Magnetic moments of HoFeGa (Pnma)

The starting structure is that of CeRhSb (Pnma), with Ce replaced by Ho, Rh replaced by Fe, and Sb replaced by Ga.

VASP relaxed the atoms and the lattice in PBE, with PBE PAW potentials (Fe_pv, Ga_d, Ho_3), a 520 eV cutoff, Gaussian smearing of 0.1 eV and 4×6×4 k-points along the computed cell's own vectors. The spins are collinear and spin–orbit coupling is left out, so no moment has an orbital part. An atom's moment is the part within a sphere round it, so the atoms' moments needn't add up to the cell's. In a test, such moments on V to Ni lay typically 0.2 to 0.4 μB from measured ordered moments. In a test, a search of spin orders like the one below ended with antiparallel spins for three in four known antiferromagnets, and with parallel ones for seven in eight ferromagnets.

Computing times, on virtual CPUs of a shared Intel Xeon server
Method | k-points | Work | Runs | Total CPU time
PBE (VASP) | 4×6×4 | 1 cell of 12 atoms, relaxed | 12 | 9 h
A total includes any relaxation, mostly from another method's geometry, and further runs for band edges, spin states, other properties or references, whose cells and meshes can differ.

The 4f electrons of Ho are frozen in the core, as in Ho³⁺, so no computed moment includes theirs. By Hund's rules the free ion has 10 μB, from spin and orbit together, and a crystal's field can lower that. The PBE formation energy is against the pure elements, each relaxed by the same method, and has no fitted corrections. In a test on known compounds, such values lay typically 0.05 eV per atom from measured enthalpies, and over 0.18 in one case of ten. It doesn't show whether the crystal is stable against other compounds.

Net spin moment of the 12-atom cell, without the 4f electrons of Ho: PBE gives 0.00 μB
Formation energy: PBE gives −0.317 eV/atom
Volume: PBE gives 18.41 Å³ per atom

In PBE the state given has antiparallel spins that cancel, and no gap or one of under 0.1 eV. Its spins started with sizes of 3 μB on Fe. The crystal was first relaxed from a start with parallel spins, and two other patterns of signs were then tried at that geometry. The lower lay 19 meV per atom of Fe below the first state, so it was relaxed in its turn and is the one given. The first had parallel spins, with a net moment of 5.92 μB for this cell. An order that wasn't tried may lie lower. The relaxation kept the symmetry of the atoms and their starting spins. Any distortions of under 0.02 Å were then averaged out.

The crystal is orthorhombic (Pnma). Its 12-atom cell in JSON:
{"lattice_angstrom": [[7.1024, 0.0, 0.0], [0.0, 4.3176, 0.0], [0.0, 0.0, 7.204]], "species": ["Fe", "Fe", "Fe", "Fe", "Ga", "Ga", "Ga", "Ga", "Ho", "Ho", "Ho", "Ho"], "fractional": [[0.1563, 0.75, 0.9311], [0.3437, 0.25, 0.4311], [0.6563, 0.75, 0.5689], [0.8437, 0.25, 0.0689], [0.2014, 0.25, 0.1019], [0.2986, 0.75, 0.6019], [0.7014, 0.25, 0.3981], [0.7986, 0.75, 0.8981], [0.5054, 0.25, 0.8038], [0.4946, 0.75, 0.1962], [0.0054, 0.25, 0.6962], [0.9946, 0.75, 0.3038]]}

Spin moments in μB, without the 4f electrons of Ho, in the same order of atoms:
PBE: 2.04 −2.04 2.04 −2.04 −0.01 0.01 −0.01 0.01 −0.03 0.03 −0.03 0.03